Computed properties of YInO2S (P4mm)

YInO2S was modelled from YAlO2S (P4mm) by replacing Al by In.

How was it computed?
We optimised the atoms and lattice with plane-wave r2SCAN in VASP, keeping the symmetry. We then ran the hybrid HSE06 (VASP) on the result.

Computing times, on virtual CPUs of a shared Intel Xeon server
Method | k-points | One run
r2SCAN (VASP) | 8×8×5 | not given
rSCAN (GPAW) | 8×8×5 | 3.4 min on 2 CPUs
LMBJ (VASP) | 8×8×5 | not given
HSE06 (VASP) | 4×4×3 | not given
DSH (VASP) | 4×4×3 | not given
HSE06+BSE (VASP) | 9×9×6 | not given
One run is the wall time to compute the 5-atom cell from scratch, at fixed geometry with those k-points, plus any analysis of its bands, orbitals and charges, which differs between methods. One run of DSH (VASP) leaves out the run for its permittivity. The time of a method with +BSE in its name includes its semilocal bands and screening, but not the run whose gap it borrows.

The formation energy's elemental references include the S8 molecule. A mobility here is the drift mobility that phonons alone allow, with no impurities, defects or alloy disorder; a Hall mobility can be 0.6 to 2 times that. It is from the Boltzmann equation at the r2SCAN geometry, with bands fitted to a separate HSE06 run and spin–orbit coupling added. The phonons and couplings are PBEsol's, as the program for them takes no meta-GGA. The phonons are adjusted to match the speeds of sound and zone-centre vibrations of r2SCAN (VASP), and PBEsol's permittivity is lowered by a rule tuned to measured ones. In tests with r2SCAN the mobility was 0.7 to 1.2 times the highest measured one for the purest crystals (Si, Ge, GaAs and InP). Across 33 crystals this ratio was typically 1.3, as it was with PBEsol, and between 0.8 and 5 in four cases out of five. A change of under about 10% can be numerical.

Where are the atoms?
The crystal is tetragonal (P4mm). Its primitive cell in JSON:
{"lattice_angstrom": [[3.8755, 0.0, 0.0], [0.0, 3.8755, 0.0], [0.0, 0.0, 5.9129]], "species": ["O", "O", "In", "S", "Y"], "fractional": [[0.5, 0.0, 0.221], [0.0, 0.5, 0.221], [0.5, 0.5, 0.3773], [0.5, 0.5, 0.7853], [0.0, 0.0, 0.0198]]}

What does the calculation predict?
Band gap (eV): r2SCAN gives 2.60, HSE06 gives 3.28
Formation energy (eV/atom): r2SCAN gives −2.489
Volume per atom (Å³): r2SCAN gives 17.76
Electron mobility at 300 K (mean over directions), in cm²/(V s): r2SCAN gives 157

In r2SCAN the gap is direct; the valence edge is mainly S p and O p. Local-orbital LDA in the program PySCF disagrees on the band gap, giving 1.75 eV. Excitons were added by the Bethe-Salpeter equation (HSE06+BSE, in VASP), on r2SCAN bands moved rigidly to the gap of HSE06. The equation's k-mesh and limited bands can put its refractive index 5% off, or 10% near the absorption edge. HSE06's gap is often 1 to 3 eV too narrow in a wide-gap crystal, and about 1 eV in a thin film, which puts the excitons too low by as much, and an index up to 15% too high. In HSE06+BSE, the mean refractive index at 589 nm is 2.32.

What is known of its stability?
At 0 K, r2SCAN finds no imaginary vibration at the zone centre.